Relaxed structures: Ca2Co3O8

In Ca2Co3O8, one O atom in 16 (site 1 of 3) was replaced by N, F or Cl. All runs used one cell of 26 atoms, in which the atoms and the lattice relaxed.

Ca2Co3O8 (C2/m), spin-polarized, relaxed in r2SCAN:
{"group": "C2/m", "cell": {"a": 10.892, "b": 5.713, "c": 4.884, "beta": 109.36}, "sites": [["Ca", "4i", 0.2271, 0.5, 0.1729], ["Co", "2a", 0, 0, 0], ["Co", "4h", 0, 0.2571, 0.5], ["O", "4i", 0.0956, 0, 0.4031], ["O", "4i", 0.0997, 0.5, 0.4601], ["O", "8j", 0.0975, 0.2226, 0.8906]]}

Ca2Co3O8 (C2/m), spin-polarized, relaxed in HSE06:
{"group": "C2/m", "cell": {"a": 10.937, "b": 5.677, "c": 4.89, "beta": 109.31}, "sites": [["Ca", "4i", 0.231, 0.5, 0.1717], ["Co", "2a", 0, 0, 0], ["Co", "4h", 0, 0.2555, 0.5], ["O", "4i", 0.0938, 0, 0.4024], ["O", "4i", 0.0954, 0.5, 0.447], ["O", "8j", 0.0983, 0.2234, 0.8942]]}

Ca2Co3O8 (C2/m), spin-polarized, relaxed in HSE12s:
{"group": "C2/m", "cell": {"a": 10.967, "b": 5.708, "c": 4.885, "beta": 109.76}, "sites": [["Ca", "4i", 0.2334, 0.5, 0.166], ["Co", "2a", 0, 0, 0], ["Co", "4h", 0, 0.2467, 0.5], ["O", "4i", 0.0932, 0, 0.4028], ["O", "4i", 0.0959, 0.5, 0.4385], ["O", "8j", 0.0986, 0.2231, 0.8973]]}

N substituting for O (site 1 of 3) in Ca2Co3O8 (C2/m), 1 in 16, spin-polarized, relaxed in r2SCAN:
26
Lattice="0 -5.704 0 -5.4334 2.852 -0.0008 3.2274 0 -9.2749" pbc="T T T"
Co -2.194 -2.852 -9.257
O 1.999 -4.437 -8.761
O 1.999 -1.267 -8.761
Ca -0.02 0 -8.453
N -1.911 -2.852 -7.462
O -1.858 0 -7.106
O 1.194 -2.852 -6.871
Co -2.998 -1.402 -6.936
Co -2.998 1.402 -6.936
O 1.213 0 -6.484
Ca -0.527 -2.852 -5.442
O -2.58 -1.586 -5.154
O -2.58 1.586 -5.154
Co 1.606 0 -4.624
O 0.387 -4.428 -4.122
O 0.387 -1.276 -4.122
Ca -1.615 0 -3.832
O -3.424 -2.852 -2.767
O -3.475 0 -2.515
Co -4.625 -1.387 -2.314
Co -4.625 1.387 -2.314
O -0.34 -2.852 -2.125
O -0.384 0 -1.899
Ca -2.185 -2.852 -0.781
O -4.189 -1.574 -0.514
O -4.189 1.574 -0.514

N substituting for O (site 1 of 3) in Ca2Co3O8 (C2/m), 1 in 16, spin-polarized, relaxed in PBEsol:
26
Lattice="0 -5.7222 0 -5.3803 2.8611 0.0178 3.2276 0 -9.2559" pbc="T T T"
Co -2.141 -2.861 -9.207
O 1.997 -4.451 -8.733
O 1.997 -1.271 -8.733
Ca 0.004 0 -8.436
N -1.866 -2.861 -7.44
O -1.802 0 -7.073
O 1.203 -2.861 -6.857
Co -2.941 -1.408 -6.908
Co -2.941 1.408 -6.908
O 1.233 0 -6.465
Ca -0.504 -2.861 -5.416
O -2.525 -1.597 -5.13
O -2.525 1.597 -5.13
Co -3.769 -2.861 -4.598
O 0.391 -4.447 -4.103
O 0.391 -1.275 -4.103
Ca -1.6 0 -3.822
O -3.388 -2.861 -2.75
O -3.424 0 -2.47
Co -4.575 -1.396 -2.288
Co -4.575 1.396 -2.288
O -0.346 -2.861 -2.145
O -0.378 0 -1.887
Ca -2.15 -2.861 -0.768
O -4.141 -1.583 -0.505
O -4.141 1.583 -0.505

N substituting for O (site 1 of 3) in Ca2Co3O8 (C2/m), 1 in 16, spin-polarized, relaxed in HSE12s:
26
Lattice="0 -5.7374 0 -5.4247 2.8687 0.0201 3.258 0 -9.3067" pbc="T T T"
O 2.051 -4.486 -8.799
O 2.051 -1.251 -8.799
Ca 0.081 0 -8.512
N -1.841 -2.869 -7.521
O -1.889 0 -7.2
Co 2.364 -4.285 -6.922
O 1.141 -2.869 -6.927
Co 2.364 -1.452 -6.922
O 1.224 0 -6.485
Ca -0.482 -2.869 -5.423
O -2.554 -1.592 -5.141
O -2.554 1.592 -5.141
Co -3.793 -2.869 -4.609
O 0.411 -4.464 -4.146
O 0.411 -1.273 -4.146
Ca -1.527 0 -3.873
O -3.407 -2.869 -2.757
O -3.45 0 -2.598
Co -4.593 -1.458 -2.3
Co -4.593 1.458 -2.3
O -0.318 -2.869 -2.01
O -0.35 0 -1.9
Ca -2.233 -2.869 -0.663
O -4.166 -1.581 -0.48
O -4.166 1.581 -0.48
Co -5.404 -2.869 0

F substituting for O (site 1 of 3) in Ca2Co3O8 (C2/m), 1 in 16, spin-polarized, relaxed in r2SCAN:
26
Lattice="0 -5.7672 0 -5.4227 2.8836 0.0058 3.2322 0 -9.2264" pbc="T T T"
O 2.004 -4.498 -8.712
O 2.004 -1.269 -8.712
Ca -0.014 0 -8.437
F -1.659 -2.884 -7.352
O -1.874 0 -7.098
Co 2.386 -4.254 -6.92
Co 2.386 -1.513 -6.92
O 1.205 -2.884 -6.772
O 1.234 0 -6.481
Ca -0.542 -2.884 -5.309
O -2.589 -1.599 -5.123
O -2.589 1.599 -5.123
Co 1.614 0 -4.614
O 0.372 -4.501 -4.096
O 0.372 -1.266 -4.096
Ca -1.641 0 -3.827
O -3.414 -2.884 -2.749
O -3.466 0 -2.495
Co -4.608 -1.399 -2.304
Co -4.608 1.399 -2.304
O -0.34 -2.884 -2.135
O -0.387 0 -1.841
Ca -2.163 -2.884 -0.781
O -4.181 -1.604 -0.51
O -4.181 1.604 -0.51
Co 0.012 0 -0.042

F substituting for O (site 1 of 3) in Ca2Co3O8 (C2/m), 1 in 16, spin-polarized, relaxed in PBEsol:
26
Lattice="0 -5.7803 0 -5.3625 2.8902 0.0224 3.2246 0 -9.2306" pbc="T T T"
O 1.997 -4.505 -8.709
O 1.997 -1.276 -8.709
Ca 0.006 0 -8.454
F -1.611 -2.89 -7.336
O -1.822 0 -7.083
Co 2.368 -4.262 -6.915
Co 2.368 -1.518 -6.915
O 1.233 -2.89 -6.756
O 1.232 0 -6.477
Ca -0.528 -2.89 -5.277
O -2.531 -1.604 -5.123
O -2.531 1.604 -5.123
Co 1.609 0 -4.618
O 0.376 -4.513 -4.091
O 0.376 -1.267 -4.091
Ca -1.62 0 -3.823
O -3.369 -2.89 -2.746
O -3.407 0 -2.461
Co -4.548 -1.408 -2.29
Co -4.548 1.408 -2.29
O -0.34 -2.89 -2.158
O -0.374 0 -1.84
Ca -2.122 -2.89 -0.781
O -4.128 -1.614 -0.504
O -4.128 1.614 -0.504
Co 0.005 0 -0.039

F substituting for O (site 1 of 3) in Ca2Co3O8 (C2/m), 1 in 16, spin-polarized, relaxed in HSE06:
26
Lattice="0 -5.7352 0 -5.4389 2.8676 -0.0059 3.222 0 -9.2462" pbc="T T T"
O 1.995 -4.48 -8.763
O 1.995 -1.256 -8.763
Ca 0.005 0 -8.437
F -1.7 -2.868 -7.389
O -1.942 0 -7.166
Co 2.371 -4.234 -6.932
Co 2.371 -1.501 -6.932
O 1.173 -2.868 -6.806
O 1.236 0 -6.485
Ca -0.534 -2.868 -5.368
O -2.61 -1.585 -5.13
O -2.61 1.585 -5.13
Co -3.824 -2.868 -4.63
O 0.359 -4.47 -4.108
O 0.359 -1.265 -4.108
Ca -1.616 0 -3.864
O -3.444 -2.868 -2.76
O -3.505 0 -2.564
Co -4.621 -1.399 -2.318
Co -4.621 1.399 -2.318
O -0.306 -2.868 -2.052
O -0.366 0 -1.846
Ca -2.221 -2.868 -0.735
O -4.192 -1.591 -0.501
O -4.192 1.591 -0.501
Co 0.008 0 -0.048

F substituting for O (site 1 of 3) in Ca2Co3O8 (C2/m), 1 in 16, spin-polarized, relaxed in HSE12s:
26
Lattice="0 -5.7538 0 -5.4559 2.8769 0.0105 3.26 0 -9.2208" pbc="T T T"
O 2.041 -4.505 -8.756
O 2.041 -1.248 -8.756
Ca 0.073 0 -8.429
F -1.723 -2.877 -7.356
O -1.934 0 -7.176
Co 2.346 -4.272 -6.898
Co 2.346 -1.482 -6.898
O 1.149 -2.877 -6.812
O 1.238 0 -6.452
Ca -0.512 -2.877 -5.363
O -2.591 -1.593 -5.098
O -2.591 1.593 -5.098
Co -3.815 -2.877 -4.592
O 0.391 -4.484 -4.104
O 0.391 -1.27 -4.104
Ca -1.561 0 -3.869
O -3.441 -2.877 -2.731
O -3.483 0 -2.581
Co -4.62 -1.457 -2.288
Co -4.62 1.457 -2.288
O -0.318 -2.877 -1.995
O -0.344 0 -1.837
Ca -2.256 -2.877 -0.667
O -4.198 -1.593 -0.465
O -4.198 1.593 -0.465
Co 0.014 0 -0.043

Cl substituting for O (site 1 of 3) in Ca2Co3O8 (C2/m), 1 in 16, spin-polarized, relaxed in r2SCAN:
26
Lattice="0 -5.8076 0 -5.4112 2.9038 -0.0609 3.1098 0 -9.4038" pbc="T T T"
O 1.83 -4.507 -8.854
O 1.83 -1.3 -8.854
Ca -0.12 0 -8.648
Cl -1.383 -2.904 -7.625
O -1.997 0 -7.328
Co 2.288 -4.275 -7.015
Co 2.288 -1.533 -7.015
O 1.153 -2.904 -6.715
O 1.161 0 -6.577
O -2.625 -1.604 -5.28
O -2.625 1.604 -5.28
Ca -0.596 -2.904 -5.13
Co -3.825 -2.904 -4.764
O 0.345 -4.576 -4.163
O 0.345 -1.232 -4.163
Ca -1.706 0 -3.939
O -3.432 -2.904 -2.88
O -3.514 0 -2.632
Co 0.76 -4.321 -2.387
Co 0.76 -1.486 -2.387
O -0.426 -2.904 -2.309
O -0.473 0 -1.934
Ca -2.148 -2.904 -0.853
O -4.246 -1.599 -0.684
O -4.246 1.599 -0.684
Co -0.047 0 -0.118

Cl substituting for O (site 1 of 3) in Ca2Co3O8 (C2/m), 1 in 16, spin-polarized, relaxed in PBEsol:
26
Lattice="0 -5.8156 0 -5.347 2.9078 -0.0379 3.113 0 -9.4095" pbc="T T T"
O 1.844 -4.516 -8.853
O 1.844 -1.299 -8.853
Ca -0.093 0 -8.66
Cl -1.362 -2.908 -7.609
O -1.929 0 -7.301
Co 2.284 -4.285 -7.018
Co 2.284 -1.531 -7.018
O 1.162 -2.908 -6.746
O 1.168 0 -6.575
O -2.566 -1.608 -5.273
O -2.566 1.608 -5.273
Ca -0.565 -2.908 -5.126
Co -3.768 -2.908 -4.744
O 0.347 -4.579 -4.157
O 0.347 -1.236 -4.157
Ca -1.679 0 -3.94
O -3.383 -2.908 -2.866
O -3.452 0 -2.596
Co 0.766 -4.332 -2.387
Co 0.766 -1.484 -2.387
O -0.41 -2.908 -2.305
O -0.447 0 -1.932
Ca -2.113 -2.908 -0.835
O -4.174 -1.604 -0.656
O -4.174 1.604 -0.656
Co -0.037 0 -0.112

Cl substituting for O (site 1 of 3) in Ca2Co3O8 (C2/m), 1 in 16, spin-polarized, relaxed in HSE06:
26
Lattice="0 -5.792 0 -5.4248 2.896 -0.0677 3.1058 0 -9.4048" pbc="T T T"
O 1.831 -4.513 -8.889
O 1.831 -1.279 -8.889
Ca -0.109 0 -8.661
Cl -1.436 -2.896 -7.632
O -2.05 0 -7.376
Co 2.287 -4.269 -7.014
Co 2.287 -1.523 -7.014
O 1.118 -2.896 -6.732
O 1.176 0 -6.564
O -2.638 -1.6 -5.274
O -2.638 1.6 -5.274
Ca -0.553 -2.896 -5.159
Co -3.812 -2.896 -4.771
O 0.343 -4.574 -4.134
O 0.343 -1.218 -4.134
Ca -1.739 0 -3.94
O -3.444 -2.896 -2.879
O -3.526 0 -2.619
Co 0.762 -4.312 -2.391
Co 0.762 -1.48 -2.391
O -0.427 -2.896 -2.293
O -0.467 0 -1.933
Ca -2.155 -2.896 -0.849
O -4.263 -1.61 -0.686
O -4.263 1.61 -0.686
Co -0.069 0 -0.12

Cl substituting for O (site 1 of 3) in Ca2Co3O8 (C2/m), 1 in 16, spin-polarized, relaxed in HSE12s:
26
Lattice="0 -5.7687 0 -5.4194 2.8843 -0.0658 3.1061 0 -9.4067" pbc="T T T"
O 1.844 -4.498 -8.905
O 1.844 -1.27 -8.905
Ca -0.077 0 -8.714
Cl -1.424 -2.884 -7.645
O -2.055 0 -7.422
Co 2.232 -4.274 -6.995
Co 2.232 -1.494 -6.995
O 1.085 -2.884 -6.711
O 1.143 0 -6.541
O -2.624 -1.6 -5.268
O -2.624 1.6 -5.268
Ca -0.558 -2.884 -5.168
Co -3.81 -2.884 -4.755
O 0.357 -4.548 -4.128
O 0.357 -1.221 -4.128
Ca -1.733 0 -3.931
O -3.438 -2.884 -2.878
O -3.512 0 -2.61
Co 0.769 -4.297 -2.386
Co 0.769 -1.472 -2.386
O -0.403 -2.884 -2.277
O -0.458 0 -1.933
Ca -2.147 -2.884 -0.853
O -4.247 -1.604 -0.689
O -4.247 1.604 -0.689
Co -0.061 0 -0.126
